Relaxed structures: TiPt3

In TiPt3, one Pt atom in 24 (site 2 of 2) was replaced by Cu or Zn. All runs used one cell of 32 atoms, in which the atoms and the lattice relaxed.

Cu substituting for Pt (site 2 of 2) in TiPt3 (P63/mmc), 1 in 24, relaxed in r2SCAN:
{"group": "Amm2", "cell": {"a": 18.076, "b": 5.543, "c": 9.572}, "sites": [["Cu", "2b", 0.5, 0, 0.1719], ["Pt", "2a", 0, 0, 0.1668], ["Pt", "4c", 0.1255, 0, 0.5006], ["Pt", "4c", 0.252, 0, 0.8341], ["Pt", "4c", 0.3758, 0, 0.4973], ["Pt", "4d", 0, 0.2498, 0.4171], ["Pt", "4e", 0.5, 0.2497, 0.922], ["Pt", "8f", 0.1256, 0.2499, 0.2508], ["Pt", "8f", 0.2509, 0.2499, 0.584], ["Pt", "8f", 0.3789, 0.2484, 0.2451], ["Ti", "2a", 0, 0, 0.6674], ["Ti", "2b", 0.5, 0, 0.6705], ["Ti", "4c", 0.1251, 0, 0.0005], ["Ti", "4c", 0.2504, 0, 0.3334], ["Ti", "4c", 0.3738, 0, 0.9968]]}

Cu substituting for Pt (site 2 of 2) in TiPt3 (P63/mmc), 1 in 24, relaxed in PBEsol:
{"group": "Amm2", "cell": {"a": 17.972, "b": 5.512, "c": 9.522}, "sites": [["Cu", "2b", 0.5, 0, 0.1712], ["Pt", "2a", 0, 0, 0.167], ["Pt", "4c", 0.1255, 0, 0.5005], ["Pt", "4c", 0.2518, 0, 0.8339], ["Pt", "4c", 0.376, 0, 0.4982], ["Pt", "4d", 0, 0.2497, 0.417], ["Pt", "4e", 0.5, 0.2498, 0.421], ["Pt", "8f", 0.1256, 0.2499, 0.2506], ["Pt", "8f", 0.2509, 0.2497, 0.5839], ["Pt", "8f", 0.3785, 0.2483, 0.246], ["Ti", "2a", 0, 0, 0.6673], ["Ti", "2b", 0.5, 0, 0.6702], ["Ti", "4c", 0.1251, 0, 0.0004], ["Ti", "4c", 0.2505, 0, 0.3332], ["Ti", "4c", 0.3741, 0, 0.9971]]}

Zn substituting for Pt (site 2 of 2) in TiPt3 (P63/mmc), 1 in 24, relaxed in r2SCAN:
{"group": "Amm2", "cell": {"a": 18.116, "b": 5.553, "c": 9.571}, "sites": [["Pt", "2a", 0, 0, 0.1666], ["Pt", "4c", 0.1253, 0, 0.5005], ["Pt", "4c", 0.2517, 0, 0.8337], ["Pt", "4c", 0.3747, 0, 0.4967], ["Pt", "4d", 0, 0.2498, 0.4171], ["Pt", "4e", 0.5, 0.2469, 0.9265], ["Pt", "8f", 0.1253, 0.2499, 0.2507], ["Pt", "8f", 0.2504, 0.2497, 0.0838], ["Pt", "8f", 0.3787, 0.249, 0.2447], ["Ti", "2a", 0, 0, 0.6674], ["Ti", "2b", 0.5, 0, 0.6669], ["Ti", "4c", 0.1247, 0, 0.0005], ["Ti", "4c", 0.2497, 0, 0.3333], ["Ti", "4c", 0.372, 0, 0.9939], ["Zn", "2b", 0.5, 0, 0.1779]]}

Zn substituting for Pt (site 2 of 2) in TiPt3 (P63/mmc), 1 in 24, relaxed in PBEsol:
{"group": "Amm2", "cell": {"a": 18.01, "b": 5.522, "c": 9.521}, "sites": [["Pt", "2b", 0.5, 0, 0.8332], ["Pt", "4c", 0.1249, 0, 0.5023], ["Pt", "4c", 0.2484, 0, 0.1665], ["Pt", "4c", 0.3747, 0, 0.4996], ["Pt", "4d", 0, 0.2476, 0.075], ["Pt", "4e", 0.5, 0.2497, 0.583], ["Pt", "8f", 0.1218, 0.2488, 0.7545], ["Pt", "8f", 0.2496, 0.25, 0.4163], ["Pt", "8f", 0.3747, 0.2499, 0.7494], ["Ti", "2a", 0, 0, 0.332], ["Ti", "2b", 0.5, 0, 0.3326], ["Ti", "4c", 0.1278, 0, 0.0059], ["Ti", "4c", 0.2502, 0, 0.6668], ["Ti", "4c", 0.3753, 0, 0.9996], ["Zn", "2a", 0, 0, 0.8239]]}
